Ag2TiCrS4 (P2/m)

Ag2TiCrS4 was built from Na2TiCrSe4 (P2/m) by replacing Se by S, then replacing Na by Ag.

How was it computed?
We optimised the atoms and lattice with plane-wave r2SCAN in our DFT code, keeping the symmetry. For comparison we relaxed it with PBEsol (our DFT code) and the machine-learned potential MACE-MPA-0.

Computing times, on virtual CPUs of a shared AMD EPYC server
Method | k-points | One run
r2SCAN (our DFT code) | 6×10×5 | 3.4 min on 1 CPU
PBEsol (our DFT code) | 6×10×5 | 1.9 min on 1 CPU
r2SCAN+SOC (VASP) | 6×10×5 | not given
mBEEF (VASP) | 6×10×5 | not given
SCAN (VASP) | 6×10×5 | not given
HSE06 (VASP) | 4×6×3 | not given
MACE-MPA-0 | n/a | under 1 s on 1 CPU
PBEsol+DMFT (w2dynamics) | 10×6×6 | not given
One run is the wall time to compute the 8-atom cell from scratch, at fixed geometry with those k-points, plus any analysis of its bands, orbitals and charges, which differs between methods. DMFT's k-points and times are for primitive cells, which can have fewer atoms, and one run covers its bands and all the iterations of its loop.

The cell's proportions changed by 76% as it relaxed. r2SCAN tends to overstate a metal's moments. The formation energy's elemental references include the S8 molecule. Bulk Ag2TiCrS4 was computed with parallel spins. At its relaxed geometry under PBEsol, the lower of two antiparallel starts ends within 15 meV per magnetic atom, so the true order is left open. That test may not hold for r2SCAN, which finds much larger moments.

Where are the atoms?
The crystal is monoclinic (P2/m). Its primitive cell in extended XYZ format, in Å:
8
Lattice="5.8169 0 1.527 0 3.4912 0 -0.0758 0 7.6933" pbc="T T T"
Ag 0 0 0
Ag 2.908 1.746 0.763
Ti 2.871 0 4.61
Cr -0.038 1.746 3.847
S 0.548 0 5.393
S 5.193 0 3.828
S 2.221 1.746 3.026
S 3.52 1.746 6.194

What does the calculation predict?
Formation energy (eV/atom): PBEsol gives −0.723, MACE-MPA-0 gives −0.669
Spin moment per atom (μB): PBEsol gives 0.27
Volume per atom (Å³): PBEsol gives 17.88, MACE-MPA-0 gives 19.67
Bulk modulus (GPa): PBEsol gives 75, MACE-MPA-0 gives 48

mBEEF in the program VASP disagrees on the spin moment per atom, giving 0.50 μB. The hybrid HSE06 in our DFT code has no result, as its electronic state failed the program's own checks. Dynamical mean-field theory (PBEsol+DMFT in w2dynamics; U = 4.5 eV and J = 0.7 eV on Cr d; U = 3.7 eV and J = 0.57 eV on Ti d; a static U of 3 eV on S p) describes the paramagnet at 600 K. Such results depend on U and J, and some true Mott insulators stay metals. The paramagnet is a bad metal, in which d electrons of Cr scatter too strongly to form quasiparticles, so it has no mass enhancement. It has unscreened d moments of up to 3.0 μB.

What is known of its stability?
At 0 K, r2SCAN finds a vibration that is very soft or unstable.